Relaxed structures: CsMg2Zn2As3

One point defect at a time was put into CsMg2Zn2As3: Mg vacancy; As vacancy (4-fold site); Cs vacancy. The perfect cell has 32 atoms. Its lattice was held, and the atoms relaxed.

CsMg2Zn2As3 (P-4m2), relaxed in vdW-DF3-opt2 (Quantum ESPRESSO):
{"group": "P-4m2", "cell": {"a": 4.3, "c": 10.611}, "sites": [["As", "1d", 0, 0, 0.5], ["As", "2f", 0.5, 0.5, 0.2102], ["Cs", "1a", 0, 0, 0], ["Mg", "2g", 0, 0.5, 0.3476], ["Zn", "2g", 0, 0.5, 0.6629]]}

CsMg2Zn2As3 (P-4m2), relaxed in r2SCAN+D3(BJ)-ATM (our DFT code):
{"group": "P-4m2", "cell": {"a": 4.281, "c": 10.674}, "sites": [["As", "1d", 0, 0, 0.5], ["As", "2f", 0.5, 0.5, 0.2168], ["Cs", "1a", 0, 0, 0], ["Mg", "2g", 0, 0.5, 0.3502], ["Zn", "2g", 0, 0.5, 0.6604]]}

A neutral Mg vacancy in CsMg2Zn2As3 (P-4m2), 32-atom cell, relaxed in r2SCAN (our DFT code):
{"group": "Imm2", "cell": {"a": 8.609, "b": 8.609, "c": 21.54}, "sites": [["As", "4c", 0.2442, 0, 0.4984], ["As", "4c", 0.2496, 0.5, 0.501], ["As", "4d", 0, 0.2439, 0.3615], ["As", "4d", 0, 0.2472, 0.64], ["As", "4d", 0, 0.2502, 0.8614], ["As", "4d", 0, 0.2535, 0.1397], ["Cs", "4c", 0.248, 0, 0.7506], ["Cs", "4c", 0.25, 0, 0.2514], ["Mg", "2a", 0, 0, 0.9266], ["Mg", "2b", 0, 0.5, 0.4264], ["Mg", "2b", 0, 0.5, 0.9263], ["Mg", "8e", 0.2498, 0.2492, 0.5733], ["Zn", "2a", 0, 0, 0.0822], ["Zn", "2a", 0, 0, 0.5749], ["Zn", "2b", 0, 0.5, 0.0723], ["Zn", "2b", 0, 0.5, 0.5806], ["Zn", "8e", 0.2438, 0.236, 0.4212]]}

A neutral Mg vacancy in CsMg2Zn2As3 (P-4m2), 32-atom cell, relaxed in PBEsol (our DFT code):
{"group": "Imm2", "cell": {"a": 8.554, "b": 8.554, "c": 21.148}, "sites": [["As", "4c", 0.2404, 0, 0.4977], ["As", "4c", 0.2483, 0.5, 0.5005], ["As", "4d", 0, 0.2375, 0.3593], ["As", "4d", 0, 0.2479, 0.6434], ["As", "4d", 0, 0.2506, 0.8585], ["As", "4d", 0, 0.2536, 0.1427], ["Cs", "4c", 0.2485, 0, 0.7509], ["Cs", "4c", 0.2497, 0.5, 0.7513], ["Mg", "2a", 0, 0, 0.9254], ["Mg", "2b", 0, 0.5, 0.4224], ["Mg", "2b", 0, 0.5, 0.9259], ["Mg", "8e", 0.2498, 0.2484, 0.5745], ["Zn", "2a", 0, 0, 0.0826], ["Zn", "2a", 0, 0, 0.5767], ["Zn", "2b", 0, 0.5, 0.0729], ["Zn", "2b", 0, 0.5, 0.5808], ["Zn", "8e", 0.2442, 0.2384, 0.4208]]}

A neutral Mg vacancy in CsMg2Zn2As3 (P-4m2), 32-atom cell, relaxed in r2SCAN+D3(BJ)-ATM (our DFT code):
{"group": "Imm2", "cell": {"a": 8.563, "b": 8.563, "c": 21.348}, "sites": [["As", "4c", 0.2433, 0.5, 0.4982], ["As", "4c", 0.2495, 0, 0.5009], ["As", "4d", 0, 0.2465, 0.1407], ["As", "4d", 0, 0.2497, 0.8605], ["As", "4d", 0, 0.2527, 0.6411], ["As", "4d", 0, 0.2575, 0.3607], ["Cs", "4c", 0.2481, 0.5, 0.7507], ["Cs", "4c", 0.25, 0, 0.7513], ["Mg", "2a", 0, 0, 0.4255], ["Mg", "2a", 0, 0, 0.9261], ["Mg", "2b", 0, 0.5, 0.9262], ["Mg", "8e", 0.2498, 0.2511, 0.5737], ["Zn", "2a", 0, 0, 0.0727], ["Zn", "2a", 0, 0, 0.5807], ["Zn", "2b", 0, 0.5, 0.0822], ["Zn", "2b", 0, 0.5, 0.5752], ["Zn", "8e", 0.2439, 0.2633, 0.4211]]}

A neutral As vacancy (4-fold site) in CsMg2Zn2As3 (P-4m2), 32-atom cell, spin-polarized, relaxed in r2SCAN (our DFT code):
{"group": "Imm2", "cell": {"a": 8.609, "b": 8.609, "c": 21.54}, "sites": [["As", "2a", 0, 0, 0.1417], ["As", "2a", 0, 0, 0.3625], ["As", "2a", 0, 0, 0.6413], ["As", "2a", 0, 0, 0.8583], ["As", "2b", 0, 0.5, 0.1425], ["As", "2b", 0, 0.5, 0.6402], ["As", "2b", 0, 0.5, 0.8615], ["As", "8e", 0.249, 0.2495, 0.5005], ["Cs", "8e", 0.244, 0.255, 0.7493], ["Mg", "4c", 0.249, 0, 0.0742], ["Mg", "4c", 0.2499, 0, 0.5753], ["Mg", "4d", 0, 0.2481, 0.9263], ["Mg", "4d", 0, 0.2787, 0.423], ["Zn", "4c", 0.2468, 0.5, 0.4163], ["Zn", "4c", 0.2482, 0, 0.4226], ["Zn", "4d", 0, 0.2491, 0.5793], ["Zn", "4d", 0, 0.2495, 0.0814]]}

A neutral As vacancy (4-fold site) in CsMg2Zn2As3 (P-4m2), 32-atom cell, spin-polarized, relaxed in PBEsol (our DFT code):
{"group": "Imm2", "cell": {"a": 8.554, "b": 8.554, "c": 21.148}, "sites": [["As", "2a", 0, 0, 0.145], ["As", "2a", 0, 0, 0.3593], ["As", "2a", 0, 0, 0.6445], ["As", "2a", 0, 0, 0.8551], ["As", "2b", 0, 0.5, 0.1458], ["As", "2b", 0, 0.5, 0.6434], ["As", "2b", 0, 0.5, 0.8582], ["As", "8e", 0.2481, 0.2495, 0.5002], ["Cs", "8e", 0.244, 0.2552, 0.7491], ["Mg", "4c", 0.2489, 0, 0.0755], ["Mg", "4c", 0.2498, 0.5, 0.0767], ["Mg", "4d", 0, 0.2487, 0.9251], ["Mg", "4d", 0, 0.2824, 0.4199], ["Zn", "4c", 0.2477, 0, 0.4216], ["Zn", "4c", 0.2497, 0.5, 0.4168], ["Zn", "4d", 0, 0.2491, 0.58], ["Zn", "4d", 0, 0.2494, 0.082]]}

A neutral As vacancy (4-fold site) in CsMg2Zn2As3 (P-4m2), 32-atom cell, spin-polarized, relaxed in r2SCAN+D3(BJ)-ATM (our DFT code):
{"group": "Imm2", "cell": {"a": 8.563, "b": 8.563, "c": 21.348}, "sites": [["As", "2a", 0, 0, 0.1427], ["As", "2a", 0, 0, 0.3615], ["As", "2a", 0, 0, 0.6422], ["As", "2a", 0, 0, 0.8573], ["As", "2b", 0, 0.5, 0.1433], ["As", "2b", 0, 0.5, 0.6414], ["As", "2b", 0, 0.5, 0.8606], ["As", "8e", 0.2486, 0.2498, 0.5003], ["Cs", "8e", 0.2447, 0.2544, 0.7495], ["Mg", "4c", 0.2492, 0, 0.0747], ["Mg", "4c", 0.2499, 0, 0.5756], ["Mg", "4d", 0, 0.2482, 0.926], ["Mg", "4d", 0, 0.2799, 0.4219], ["Zn", "4c", 0.2472, 0.5, 0.4163], ["Zn", "4c", 0.248, 0, 0.4225], ["Zn", "4d", 0, 0.2492, 0.5796], ["Zn", "4d", 0, 0.2494, 0.0813]]}

A neutral Cs vacancy in CsMg2Zn2As3 (P-4m2), 32-atom cell, relaxed in r2SCAN (our DFT code):
{"group": "I-4m2", "cell": {"a": 8.609, "c": 21.54}, "sites": [["As", "2c", 0, 0.5, 0.25], ["As", "2d", 0, 0.5, 0.75], ["As", "4e", 0, 0, 0.247], ["As", "16j", 0.2469, 0.247, 0.3905], ["Cs", "2b", 0, 0, 0.5], ["Cs", "4f", 0, 0.5, 0.5006], ["Mg", "8i", 0, 0.2487, 0.6773], ["Mg", "8i", 0, 0.2506, 0.1727], ["Zn", "8i", 0, 0.2482, 0.3278], ["Zn", "8i", 0, 0.2497, 0.8322]]}

A neutral Cs vacancy in CsMg2Zn2As3 (P-4m2), 32-atom cell, relaxed in PBEsol (our DFT code):
{"group": "I-4m2", "cell": {"a": 8.554, "c": 21.148}, "sites": [["As", "2c", 0, 0.5, 0.25], ["As", "2d", 0, 0.5, 0.75], ["As", "4e", 0, 0, 0.2532], ["As", "16j", 0.2469, 0.247, 0.8939], ["Cs", "2a", 0, 0, 0], ["Cs", "4f", 0, 0.5, 0.0007], ["Mg", "8i", 0, 0.2484, 0.1759], ["Mg", "8i", 0, 0.2509, 0.6714], ["Zn", "8i", 0, 0.2479, 0.8288], ["Zn", "8i", 0, 0.2499, 0.3331]]}

A neutral Cs vacancy in CsMg2Zn2As3 (P-4m2), 32-atom cell, relaxed in vdW-DF3-opt2 (Quantum ESPRESSO):
{"group": "I-4m2", "cell": {"a": 8.6, "c": 21.222}, "sites": [["As", "2c", 0, 0.5, 0.25], ["As", "2d", 0, 0.5, 0.75], ["As", "4e", 0, 0, 0.2473], ["As", "16j", 0.2475, 0.2476, 0.3952], ["Cs", "2b", 0, 0, 0.5], ["Cs", "4f", 0, 0.5, 0.5006], ["Mg", "8i", 0, 0.2488, 0.6752], ["Mg", "8i", 0, 0.2504, 0.171], ["Zn", "8i", 0, 0.2483, 0.3298], ["Zn", "8i", 0, 0.2497, 0.8338]]}

A neutral Cs vacancy in CsMg2Zn2As3 (P-4m2), 32-atom cell, relaxed in r2SCAN+D3(BJ)-ATM (our DFT code):
{"group": "I-4m2", "cell": {"a": 8.563, "c": 21.348}, "sites": [["As", "2c", 0, 0.5, 0.25], ["As", "2d", 0, 0.5, 0.75], ["As", "4e", 0, 0, 0.2528], ["As", "16j", 0.2472, 0.2473, 0.8916], ["Cs", "2a", 0, 0, 0], ["Cs", "4f", 0, 0.5, 0.0005], ["Mg", "8i", 0, 0.2488, 0.1767], ["Mg", "8i", 0, 0.2505, 0.6724], ["Zn", "8i", 0, 0.2483, 0.8282], ["Zn", "8i", 0, 0.2497, 0.3324]]}
